Relaxed structures: C20H17ClN2O4

Hydrostatic pressure was applied to C20H17ClN2O4. The atoms and the lattice relaxed at each pressure.

C20H17ClN2O4 (P1), relaxed in HSE06+D3 (VASP):
44
Lattice="5.5161 0.0392 -0.0066 0.7041 8.9561 -0.0052 1.4425 3.0378 8.7417" pbc="T T T"
H 3.241 2.072 0.273
H 2.251 6.038 0.346
N 4.647 9.116 0.542
C 4.18 7.865 0.705
C 3.368 1.373 1.101
C 2.275 6.443 1.348
H 2.367 1.128 1.458
C 3.213 7.417 1.695
H 6.149 5.286 2.011
C 4.173 2.017 2.194
H 2.864 3.715 2.241
C 1.365 5.998 2.29
H 6.345 9.417 2.395
C 3.741 3.25 2.673
C 5.299 1.428 2.751
C 3.266 7.896 3.008
H 4.034 8.598 3.31
C 1.397 6.499 3.585
C 4.421 3.881 3.7
C 5.987 2.067 3.773
C 2.36 7.432 3.945
H 4.067 4.835 4.073
H 1.349 1.561 4.207
C 5.551 3.29 4.254
H 6.203 6.2 4.319
H 2.406 7.785 4.965
H 6.083 3.781 5.059
H 3.579 2.121 5.834
O 5.105 8.299 6.066
O 5.191 5.975 6.364
C 2.796 2.394 6.53
H 3.398 4.457 6.589
H 2.707 9.345 6.653
C 2.697 3.724 6.965
Cl 4.882 7.224 6.977
C 2.626 10.375 6.965
O 3.522 7.22 7.419
C 1.733 4.127 7.872
C 7.183 10.814 7.876
O 5.743 7.399 8.131
H 1.662 5.156 8.196
C 6.391 3.177 8.329
H 6.078 9.086 8.496
N 6.247 10.097 8.586

C20H17ClN2O4 (P1), relaxed in r2SCAN+D3(BJ) (our DFT code):
44
Lattice="5.4606 0.0692 -0.0305 0.7459 8.9173 0.0143 1.4064 3.0532 8.6813" pbc="T T T"
H 3.203 2.101 0.247
H 2.263 5.994 0.335
N 4.645 9.102 0.542
C 4.166 7.849 0.691
C 3.322 1.404 1.079
C 2.274 6.409 1.333
H 2.32 1.16 1.434
C 3.2 7.4 1.676
H 6.099 5.274 1.977
C 4.131 2.045 2.172
H 2.816 3.739 2.227
C 1.361 5.965 2.277
H 6.347 9.405 2.378
C 5.262 1.455 2.719
C 3.698 3.279 2.655
C 3.242 7.896 2.987
H 4.002 8.609 3.281
C 1.382 6.479 3.569
C 5.959 2.095 3.739
C 4.385 3.912 3.679
C 2.336 7.428 3.925
H 4.034 4.865 4.056
H 1.379 1.561 4.189
C 5.523 3.321 4.224
H 6.133 6.208 4.279
H 2.374 7.79 4.944
H 6.062 3.813 5.025
H 3.556 2.15 5.766
O 5.047 8.318 6.034
O 5.157 5.962 6.304
C 2.774 2.418 6.465
H 3.382 4.481 6.542
H 2.72 9.329 6.589
C 2.679 3.746 6.912
Cl 4.827 7.214 6.94
C 2.64 10.356 6.911
O 3.448 7.189 7.38
C 1.714 4.144 7.828
C 7.14 10.82 7.798
O 5.692 7.385 8.115
C 6.313 3.221 8.248
H 1.643 5.17 8.162
H 6.027 9.086 8.412
N 6.196 10.099 8.5

C20H17ClN2O4 (P1), at 2 GPa, relaxed in HSE06+D3 (VASP):
44
Lattice="5.2403 0.1324 -0.0491 0.8265 8.807 0.0783 1.3582 3.0916 8.4502" pbc="T T T"
H 2.952 2.113 0.214
H 2.206 5.948 0.364
N 4.554 9.04 0.566
C 4.094 7.788 0.715
C 3.124 1.426 1.041
H 2.141 1.151 1.422
C 2.22 6.356 1.363
C 3.15 7.331 1.712
H 5.811 5.3 1.973
C 3.933 2.095 2.103
H 2.621 3.78 2.134
C 1.302 5.917 2.296
H 6.222 9.349 2.389
C 5.066 1.517 2.646
C 3.507 3.334 2.561
C 3.208 7.809 3.024
H 3.976 8.509 3.326
C 5.78 2.183 3.629
C 4.207 3.989 3.555
C 1.33 6.423 3.585
H 3.856 4.948 3.916
C 2.295 7.348 3.953
H 1.432 1.601 4.085
C 5.353 3.415 4.09
H 5.854 6.223 4.27
H 5.908 3.926 4.865
H 2.327 7.7 4.973
H 3.534 2.184 5.505
O 4.953 8.292 5.894
C 2.753 2.454 6.203
O 4.998 5.973 6.194
H 3.385 4.501 6.31
H 2.75 9.274 6.361
C 2.673 3.773 6.667
C 2.69 10.294 6.697
Cl 4.727 7.226 6.812
O 3.375 7.24 7.279
C 1.717 4.169 7.585
C 6.98 10.818 7.572
H 1.668 5.188 7.941
O 5.609 7.389 7.947
C 6.083 3.319 7.971
H 5.913 9.074 8.209
N 6.055 10.09 8.28

C20H17ClN2O4 (P1), at 2 GPa, relaxed in rVV10 (our DFT code):
44
Lattice="5.1997 0.1752 -0.0568 0.8912 8.8387 0.0826 1.3599 3.1166 8.4399" pbc="T T T"
H 2.901 2.167 0.209
H 2.222 5.98 0.353
N 4.582 9.109 0.563
C 4.111 7.843 0.703
C 3.076 1.476 1.042
H 2.089 1.194 1.428
C 2.234 6.392 1.357
C 3.171 7.378 1.708
H 5.773 5.372 1.966
C 3.898 2.146 2.106
H 2.587 3.85 2.141
C 1.311 5.95 2.298
H 6.25 9.41 2.395
C 5.041 1.558 2.646
C 3.481 3.4 2.565
C 3.233 7.857 3.033
H 4.008 8.561 3.334
C 5.779 2.233 3.62
C 4.204 4.064 3.554
C 1.343 6.454 3.599
H 3.863 5.034 3.916
C 2.318 7.385 3.971
H 1.481 1.601 4.075
C 5.364 3.483 4.081
H 5.825 6.291 4.282
H 5.938 4.002 4.846
H 2.356 7.732 5.001
H 3.561 2.209 5.458
O 4.989 8.368 5.876
C 2.778 2.478 6.163
O 5.004 5.975 6.186
H 3.426 4.535 6.294
H 2.814 9.322 6.301
C 2.705 3.802 6.645
C 2.763 10.344 6.653
Cl 4.73 7.269 6.819
O 3.329 7.294 7.286
C 7.007 10.909 7.528
C 1.743 4.198 7.575
C 6.053 3.385 7.943
H 1.698 5.22 7.944
O 5.63 7.427 8.004
H 5.94 9.141 8.172
N 6.072 10.169 8.234

C20H17ClN2O4 (P1), at 2 GPa, relaxed in r2SCAN+D3(BJ) (our DFT code):
44
Lattice="5.1891 0.1627 -0.067 0.8694 8.7957 0.0795 1.3332 3.0983 8.3922" pbc="T T T"
H 2.912 2.131 0.191
H 2.225 5.924 0.348
N 4.559 9.046 0.557
C 4.088 7.791 0.693
C 3.079 1.449 1.025
C 2.225 6.344 1.342
H 2.096 1.174 1.405
C 3.148 7.332 1.687
H 5.759 5.325 1.935
C 3.891 2.122 2.083
H 2.566 3.797 2.125
C 1.298 5.916 2.273
H 6.23 9.37 2.354
C 3.461 3.361 2.544
C 5.035 1.549 2.613
C 3.196 7.826 2.998
H 3.961 8.534 3.292
C 4.172 4.026 3.528
C 5.761 2.224 3.585
C 1.314 6.436 3.56
H 3.823 4.985 3.889
C 2.28 7.366 3.928
H 1.474 1.618 4.044
C 5.332 3.459 4.049
H 5.781 6.273 4.222
H 5.896 3.976 4.814
H 2.306 7.725 4.946
H 3.526 2.194 5.447
O 4.932 8.31 5.851
C 2.746 2.461 6.147
O 4.976 5.96 6.142
H 3.385 4.507 6.274
H 2.775 9.27 6.285
C 2.67 3.777 6.623
C 2.718 10.287 6.631
Cl 4.687 7.224 6.77
O 3.309 7.231 7.218
C 1.711 4.169 7.546
C 6.954 10.837 7.486
C 6.02 3.347 7.901
H 1.662 5.184 7.912
O 5.559 7.384 7.937
H 5.883 9.086 8.12
N 6.021 10.104 8.186

C20H17ClN2O4 (P1), at 4 GPa, relaxed in HSE06+D3 (VASP):
44
Lattice="5.1151 0.198 -0.0573 0.9264 8.7001 0.1597 1.3469 3.1466 8.2623" pbc="T T T"
H 2.797 2.151 0.208
H 2.206 5.931 0.392
N 4.553 8.992 0.622
C 4.089 7.744 0.755
C 3.007 1.468 1.026
H 2.041 1.168 1.428
C 2.221 6.325 1.394
C 3.158 7.283 1.755
H 5.676 5.347 1.981
C 3.827 2.144 2.065
H 2.524 3.827 2.094
C 1.301 5.886 2.319
H 6.2 9.283 2.42
C 3.417 3.389 2.511
C 4.964 1.565 2.588
C 3.232 7.742 3.071
H 4.01 8.429 3.376
C 5.709 2.244 3.534
C 4.143 4.056 3.475
C 1.343 6.368 3.614
H 3.806 5.02 3.83
H 1.497 1.601 3.973
C 5.301 3.486 3.985
C 2.321 7.273 3.995
H 5.743 6.229 4.286
H 5.88 4.004 4.735
H 2.359 7.603 5.021
H 3.534 2.239 5.295
O 4.937 8.315 5.814
C 2.757 2.511 5.995
H 3.429 4.539 6.149
O 4.926 6.002 6.13
H 2.802 9.248 6.181
C 2.7 3.818 6.485
C 2.771 10.258 6.544
Cl 4.698 7.263 6.743
O 3.355 7.307 7.23
C 1.75 4.215 7.407
C 6.945 10.845 7.413
C 5.968 3.442 7.758
H 1.722 5.224 7.788
O 5.599 7.414 7.86
H 5.892 9.095 8.051
N 6.02 10.112 8.113

C20H17ClN2O4 (P1), at 4 GPa, relaxed in rVV10 (our DFT code):
44
Lattice="5.0885 0.2346 -0.0649 0.981 8.7639 0.1399 1.3493 3.1593 8.2357" pbc="T T T"
H 2.759 2.183 0.188
H 2.247 5.964 0.371
N 4.587 9.076 0.598
C 4.119 7.812 0.728
C 2.969 1.501 1.019
H 1.997 1.196 1.421
C 2.252 6.373 1.375
C 3.19 7.347 1.735
H 5.661 5.431 1.954
C 3.794 2.19 2.059
H 2.481 3.882 2.083
C 1.315 5.94 2.302
H 6.233 9.383 2.398
C 3.385 3.449 2.499
C 4.946 1.612 2.58
C 3.254 7.82 3.061
C 4.132 4.137 3.45
H 4.033 8.517 3.367
C 5.713 2.312 3.509
C 1.344 6.438 3.603
H 3.799 5.113 3.8
H 1.544 1.637 3.94
C 5.308 3.571 3.952
C 2.329 7.352 3.989
H 5.705 6.34 4.265
H 5.907 4.108 4.684
H 2.357 7.691 5.02
H 3.572 2.237 5.242
O 4.984 8.383 5.783
C 2.789 2.51 5.946
H 3.463 4.552 6.109
O 4.936 5.998 6.106
H 2.878 9.299 6.102
C 2.732 3.825 6.445
C 2.848 10.313 6.473
Cl 4.706 7.3 6.736
O 3.312 7.356 7.219
C 6.985 10.935 7.34
C 1.773 4.221 7.376
C 5.955 3.477 7.715
H 1.744 5.235 7.765
O 5.622 7.445 7.904
H 5.941 9.16 7.993
N 6.054 10.19 8.041

C20H17ClN2O4 (P1), at 4 GPa, relaxed in r2SCAN+D3(BJ) (our DFT code):
44
Lattice="5.0631 0.2255 -0.0682 0.9625 8.708 0.1149 1.3331 3.1151 8.2028" pbc="T T T"
H 2.766 2.156 0.183
H 2.231 5.906 0.345
N 4.555 9.005 0.575
C 4.085 7.752 0.699
C 2.964 1.48 1.012
C 2.23 6.316 1.341
H 1.995 1.184 1.407
C 3.158 7.29 1.697
H 5.622 5.377 1.914
C 3.78 2.164 2.049
H 2.466 3.837 2.08
C 1.296 5.892 2.262
H 6.2 9.32 2.349
C 3.366 3.411 2.492
C 4.928 1.594 2.563
C 3.217 7.769 3.011
H 3.989 8.467 3.309
C 4.102 4.093 3.443
C 5.684 2.288 3.493
C 1.319 6.398 3.551
H 3.766 5.06 3.793
H 1.536 1.628 3.925
C 5.274 3.533 3.941
C 2.296 7.308 3.933
H 5.654 6.299 4.205
H 5.863 4.064 4.675
H 2.32 7.651 4.955
H 3.544 2.205 5.238
O 4.934 8.291 5.756
C 2.767 2.473 5.938
H 3.437 4.501 6.106
O 4.919 5.949 6.065
H 2.849 9.215 6.067
C 2.709 3.778 6.437
C 2.814 10.222 6.436
Cl 4.665 7.221 6.685
O 3.289 7.259 7.137
C 6.93 10.831 7.293
C 1.754 4.169 7.363
C 5.919 3.42 7.693
H 1.721 5.176 7.751
O 5.542 7.372 7.844
H 5.88 9.073 7.934
N 6.001 10.092 7.986

C20H17ClN2O4 (P1), at 8 GPa, relaxed in HSE06+D3 (VASP):
44
Lattice="4.9533 0.2877 -0.0564 1.0663 8.5911 0.2299 1.3542 3.1945 7.9611" pbc="T T T"
H 2.586 2.186 0.196
H 2.242 5.942 0.411
N 4.563 8.955 0.658
C 4.106 7.71 0.785
C 2.847 1.51 1.002
H 1.905 1.174 1.425
C 2.251 6.318 1.415
C 3.193 7.255 1.792
C 3.675 2.202 2.008
H 2.398 3.888 2.015
H 5.533 5.442 1.976
C 1.324 5.878 2.325
C 3.297 3.462 2.422
H 6.165 9.219 2.425
C 4.818 1.622 2.504
C 3.28 7.695 3.11
C 4.071 4.155 3.324
C 5.617 2.332 3.373
H 4.063 8.372 3.42
C 1.38 6.332 3.624
H 3.762 5.134 3.658
H 1.589 1.613 3.758
C 5.245 3.592 3.794
C 2.367 7.216 4.023
H 5.619 6.272 4.287
H 5.872 4.133 4.486
H 3.568 2.261 4.975
H 2.402 7.519 5.055
C 2.791 2.541 5.668
O 4.957 8.326 5.688
H 3.495 4.547 5.86
H 2.92 9.203 5.873
O 4.811 6.03 6.03
C 2.753 3.837 6.177
C 2.921 10.198 6.262
Cl 4.674 7.304 6.634
C 1.806 4.239 7.095
O 3.345 7.419 7.143
C 6.94 10.874 7.13
C 5.841 3.57 7.423
H 1.796 5.238 7.496
O 5.602 7.423 7.725
H 5.922 9.117 7.787
N 6.023 10.134 7.826

C20H17ClN2O4 (P1), at 8 GPa, relaxed in rVV10 (our DFT code):
44
Lattice="4.9563 0.3036 -0.0738 1.0906 8.6436 0.2281 1.3359 3.2183 7.9666" pbc="T T T"
H 2.589 2.206 0.166
H 2.279 5.951 0.408
N 4.596 9.014 0.648
C 4.131 7.755 0.776
C 2.838 1.532 0.986
H 1.885 1.193 1.399
C 2.274 6.347 1.412
C 3.217 7.301 1.788
C 3.66 2.232 2.003
H 2.356 3.914 2.013
H 5.532 5.497 1.953
C 1.325 5.922 2.322
C 3.268 3.499 2.42
H 6.201 9.307 2.409
C 4.822 1.662 2.493
C 3.289 7.762 3.114
C 4.05 4.21 3.32
C 0.673 2.086 3.429
H 4.073 8.448 3.425
C 1.362 6.4 3.624
H 1.617 1.664 3.74
H 3.735 5.193 3.658
C 5.245 3.657 3.782
C 2.357 7.291 4.029
H 5.583 6.369 4.264
H 5.878 4.214 4.465
H 3.581 2.255 4.964
H 2.378 7.609 5.064
C 2.799 2.541 5.66
O 4.99 8.402 5.677
H 3.51 4.56 5.852
H 2.933 9.248 5.856
O 4.82 6.032 6.01
C 2.763 3.847 6.171
C 2.941 10.248 6.251
Cl 4.677 7.341 6.64
C 1.807 4.255 7.096
C 6.955 10.945 7.106
O 3.298 7.452 7.151
C 5.835 3.598 7.407
H 1.8 5.26 7.501
O 5.62 7.451 7.782
H 5.944 9.167 7.781
N 6.029 10.197 7.805

C20H17ClN2O4 (P1), at 8 GPa, relaxed in r2SCAN+D3(BJ) (our DFT code):
44
Lattice="4.9334 0.3066 -0.0661 1.0941 8.5901 0.2084 1.3456 3.1808 7.9198" pbc="T T T"
H 2.591 2.19 0.172
H 2.273 5.921 0.386
N 4.585 8.956 0.636
C 4.119 7.709 0.755
C 2.835 1.521 0.989
H 1.887 1.189 1.4
C 2.269 6.309 1.385
C 3.207 7.255 1.76
H 5.512 5.472 1.931
C 3.655 2.217 1.998
H 2.36 3.889 2.012
C 1.326 5.887 2.291
C 3.266 3.476 2.415
H 6.191 9.249 2.374
C 4.811 1.649 2.481
C 3.282 7.712 3.078
C 4.045 4.181 3.308
C 0.681 2.064 3.406
H 4.063 8.395 3.382
H 3.734 5.159 3.641
C 1.367 6.359 3.586
H 1.619 1.646 3.713
C 5.233 3.63 3.767
C 2.359 7.241 3.989
H 5.571 6.334 4.231
H 5.864 4.18 4.447
H 3.573 2.234 4.933
H 2.385 7.55 5.018
C 2.798 2.513 5.629
O 4.969 8.318 5.649
H 3.512 4.513 5.836
H 2.943 9.178 5.796
O 4.814 5.993 5.982
C 2.766 3.807 6.147
C 2.949 10.169 6.194
Cl 4.662 7.28 6.597
C 1.815 4.209 7.067
O 3.305 7.389 7.088
C 6.946 10.862 7.053
C 5.826 3.56 7.377
H 1.805 5.206 7.473
O 5.578 7.396 7.722
H 5.928 9.102 7.713
N 6.023 10.121 7.744
